Relaxed structures: TiMn4Al

Biaxial strain was applied to TiMn4Al in the (111) plane. Positive strain is tensile. The atoms and the rest of the lattice relaxed, so that the only stress is the imposed one.

TiMn4Al (F-43m), relaxed in r2SCAN (VASP):
{"group": "F-43m", "cell": {"a": 6.616}, "sites": [["Al", "4d", 0.25, 0.25, 0.75], ["Mn", "16e", 0.1245, 0.1245, 0.3755], ["Ti", "4a", 0, 0, 0]]}

TiMn4Al (F-43m), relaxed in PBEsol (GPAW):
{"group": "F-43m", "cell": {"a": 6.605}, "sites": [["Al", "4d", 0.25, 0.25, 0.75], ["Mn", "16e", 0.1244, 0.1244, 0.3756], ["Ti", "4a", 0, 0, 0]]}

TiMn4Al (F-43m), relaxed in vdW-DF-cx (VASP):
{"group": "F-43m", "cell": {"a": 6.596}, "sites": [["Al", "4d", 0.25, 0.25, 0.75], ["Mn", "16e", 0.1244, 0.1244, 0.3756], ["Ti", "4a", 0, 0, 0]]}

TiMn4Al (F-43m), relaxed in SG4 (VASP):
{"group": "F-43m", "cell": {"a": 6.597}, "sites": [["Al", "4d", 0.25, 0.25, 0.75], ["Mn", "16e", 0.1244, 0.1244, 0.3756], ["Ti", "4a", 0, 0, 0]]}

TiMn4Al (F-43m), relaxed in rSCAN (VASP):
{"group": "F-43m", "cell": {"a": 6.598}, "sites": [["Al", "4d", 0.25, 0.25, 0.75], ["Mn", "16e", 0.1245, 0.1245, 0.3755], ["Ti", "4a", 0, 0, 0]]}

TiMn4Al (F-43m), -1.5% biaxial strain in the (111) plane, relaxed in r2SCAN (VASP):
{"group": "R3m", "cell": {"a": 4.608, "c": 11.632}, "sites": [["Al", "3a", 0, 0, 0.7503], ["Mn", "3a", 0, 0, 0.3758], ["Mn", "9b", 0.1671, 0.3343, 0.2081], ["Ti", "3a", 0, 0, 0.9996]]}

TiMn4Al (F-43m), -1.5% biaxial strain in the (111) plane, relaxed in PBEsol (GPAW):
{"group": "R3m", "cell": {"a": 4.6, "c": 11.604}, "sites": [["Al", "3a", 0, 0, 0.2498], ["Mn", "3a", 0, 0, 0.624], ["Mn", "9b", 0.0013, 0.5006, 0.1253], ["Ti", "3a", 0, 0, 0.0003]]}

TiMn4Al (F-43m), -1.5% biaxial strain in the (111) plane, relaxed in vdW-DF-cx (VASP):
{"group": "R3m", "cell": {"a": 4.594, "c": 11.596}, "sites": [["Al", "3a", 0, 0, 0.7502], ["Mn", "3a", 0, 0, 0.3759], ["Mn", "9b", 0.1673, 0.3345, 0.2081], ["Ti", "3a", 0, 0, 0.9997]]}

TiMn4Al (F-43m), -1.5% biaxial strain in the (111) plane, relaxed in rSCAN (VASP):
{"group": "R3m", "cell": {"a": 4.596, "c": 11.608}, "sites": [["Al", "3a", 0, 0, 0.2497], ["Mn", "3a", 0, 0, 0.6241], ["Mn", "9b", 0.0009, 0.5005, 0.1252], ["Ti", "3a", 0, 0, 0.0005]]}

TiMn4Al (F-43m), -3% biaxial strain in the (111) plane, relaxed in r2SCAN (VASP):
{"group": "R3m", "cell": {"a": 4.538, "c": 11.815}, "sites": [["Al", "3a", 0, 0, 0.2493], ["Mn", "3a", 0, 0, 0.6242], ["Mn", "9b", 0.0007, 0.5004, 0.1254], ["Ti", "3a", 0, 0, 0.0004]]}

TiMn4Al (F-43m), -3% biaxial strain in the (111) plane, relaxed in PBEsol (GPAW):
{"group": "R3m", "cell": {"a": 4.53, "c": 11.78}, "sites": [["Al", "3a", 0, 0, 0.2495], ["Mn", "3a", 0, 0, 0.6239], ["Mn", "9b", 0.0009, 0.5005, 0.1254], ["Ti", "3a", 0, 0, 0.0004]]}

TiMn4Al (F-43m), -3% biaxial strain in the (111) plane, relaxed in vdW-DF-cx (VASP):
{"group": "R3m", "cell": {"a": 4.524, "c": 11.781}, "sites": [["Al", "3a", 0, 0, 0.2495], ["Mn", "3a", 0, 0, 0.624], ["Mn", "9b", 0.0009, 0.5004, 0.1254], ["Ti", "3a", 0, 0, 0.0004]]}

TiMn4Al (F-43m), -3% biaxial strain in the (111) plane, relaxed in rSCAN (VASP):
{"group": "R3m", "cell": {"a": 4.526, "c": 11.799}, "sites": [["Al", "3a", 0, 0, 0.7507], ["Mn", "3a", 0, 0, 0.3758], ["Mn", "9b", 0.167, 0.3341, 0.2079], ["Ti", "3a", 0, 0, 0.9996]]}

TiMn4Al (F-43m), -4.5% biaxial strain in the (111) plane, relaxed in r2SCAN (VASP):
{"group": "R3m", "cell": {"a": 4.468, "c": 12.008}, "sites": [["Al", "3a", 0, 0, 0.2489], ["Mn", "3a", 0, 0, 0.6243], ["Mn", "9b", 0.0006, 0.5003, 0.1256], ["Ti", "3a", 0, 0, 0.0001]]}

TiMn4Al (F-43m), -4.5% biaxial strain in the (111) plane, relaxed in PBEsol (GPAW):
{"group": "R3m", "cell": {"a": 4.46, "c": 11.97}, "sites": [["Al", "3a", 0, 0, 0.2492], ["Mn", "3a", 0, 0, 0.624], ["Mn", "9b", 0.0007, 0.5004, 0.1255], ["Ti", "3a", 0, 0, 0.0002]]}

TiMn4Al (F-43m), -4.5% biaxial strain in the (111) plane, relaxed in vdW-DF-cx (VASP):
{"group": "R3m", "cell": {"a": 4.454, "c": 11.98}, "sites": [["Al", "3a", 0, 0, 0.2492], ["Mn", "3a", 0, 0, 0.6241], ["Mn", "9b", 0.0008, 0.5004, 0.1255], ["Ti", "3a", 0, 0, 0.0001]]}

TiMn4Al (F-43m), -4.5% biaxial strain in the (111) plane, relaxed in SG4 (VASP):
{"group": "R3m", "cell": {"a": 4.455, "c": 11.957}, "sites": [["Al", "3a", 0, 0, 0.2492], ["Mn", "3a", 0, 0, 0.6241], ["Mn", "9b", 0.0008, 0.5004, 0.1255], ["Ti", "3a", 0, 0, 0.0001]]}

TiMn4Al (F-43m), -4.5% biaxial strain in the (111) plane, relaxed in rSCAN (VASP):
{"group": "R3m", "cell": {"a": 4.456, "c": 12.003}, "sites": [["Al", "3a", 0, 0, 0.2489], ["Mn", "3a", 0, 0, 0.6244], ["Mn", "9b", 0.0007, 0.5003, 0.1256], ["Ti", "3a", 0, 0, 0]]}

TiMn4Al (F-43m), -4.5% biaxial strain in the (111) plane, other dimensions held, relaxed in r2SCAN (VASP):
{"group": "R3m", "cell": {"a": 4.468, "c": 11.46}, "sites": [["Al", "3a", 0, 0, 0.2497], ["Mn", "3a", 0, 0, 0.6242], ["Mn", "9b", 0.0008, 0.5004, 0.1253], ["Ti", "3a", 0, 0, 0.0002]]}

TiMn4Al (F-43m), -4.5% biaxial strain in the (111) plane, other dimensions held, relaxed in PBEsol (GPAW):
{"group": "R3m", "cell": {"a": 4.46, "c": 11.44}, "sites": [["Al", "3a", 0, 0, 0.2498], ["Mn", "3a", 0, 0, 0.6241], ["Mn", "9b", 0.001, 0.5005, 0.1253], ["Ti", "3a", 0, 0, 0.0002]]}

TiMn4Al (F-43m), -4.5% biaxial strain in the (111) plane, other dimensions held, relaxed in vdW-DF-cx (VASP):
{"group": "R3m", "cell": {"a": 4.454, "c": 11.425}, "sites": [["Al", "3a", 0, 0, 0.2498], ["Mn", "3a", 0, 0, 0.6241], ["Mn", "9b", 0.001, 0.5005, 0.1253], ["Ti", "3a", 0, 0, 0.0002]]}

TiMn4Al (F-43m), -4.5% biaxial strain in the (111) plane, other dimensions held, relaxed in rSCAN (VASP):
{"group": "R3m", "cell": {"a": 4.456, "c": 11.429}, "sites": [["Al", "3a", 0, 0, 0.2497], ["Mn", "3a", 0, 0, 0.6242], ["Mn", "9b", 0.0009, 0.5004, 0.1253], ["Ti", "3a", 0, 0, 0.0002]]}
